Computed properties of Fe2IrNi (P2/m)

This crystal was built from Fe2CoNi (P2/m; itself made from Fe by substitution) by replacing Co by Ir.

Method
VASP relaxed the cell in PBEsol, with PBE PAW potentials (Fe, Ni, Ir), a 500 eV cutoff, Gaussian smearing of 0.1 eV. That geometry also served for SCAN (VASP). A copy was also relaxed with the machine-learned potential SevenNet-l3i5.

Computing times, on virtual CPUs of a shared server
Method | k-points | One run
PBEsol (VASP) | 8×14×9 | 1.9 min on 4 CPUs
SCAN (VASP) | 8×14×9 | 6.1 min on 8 CPUs
SevenNet-l3i5 | n/a | under 1 s on 1 CPU
One run is the wall time to compute the 4-atom cell from scratch, at fixed geometry with those k-points, plus any analysis of its bands, orbitals and charges, which differs between methods.

The density of states is a broadened average over interpolated bands, and can be 20% or more from the value at the Fermi level itself. The Fermi velocity is from interpolated bands, which at times puts it 10 to 20% too low. Bulk Fe2IrNi was computed with parallel spins. At its relaxed geometry under PBEsol, the lower of two antiparallel starts ends about 35 meV per magnetic atom lower, so the moment, gap and stability given are not the ground state's.

Structure
The crystal is monoclinic (P2/m). Its primitive cell in fractional coordinates:
a, b, c = 4.362, 2.597, 4.396 Å; α, β, γ = 90°, 108.57°, 90°
Fe 0 0 0
Fe 0.5 0.5 0
Ir 0 0.5 0.5
Ni 0.5 0 0.5

Properties
Property | Method and value
Formation energy (eV/atom) | PBEsol gives 0.015, SevenNet-l3i5 gives 0.029
Spin moment per atom (μB) | PBEsol gives 1.34, SCAN gives 1.64
Volume per atom (Å³) | PBEsol gives 11.80, SevenNet-l3i5 gives 12.02
Bulk modulus (GPa) | SevenNet-l3i5 gives 291
Density of states at E_F (states/eV per atom) | PBEsol gives 1.24, SCAN gives 0.87
Mean Fermi velocity (10⁵ m/s) | PBEsol gives 2.6, SCAN gives 3.2

It has no band gap in PBEsol, and the states at the Fermi level are mainly Fe d, Ni d and Ir d.

Stability
At 0 K, SevenNet-l3i5 finds it unstable, with imaginary vibration in a supercell of 64 atoms (down to 44i cm⁻¹).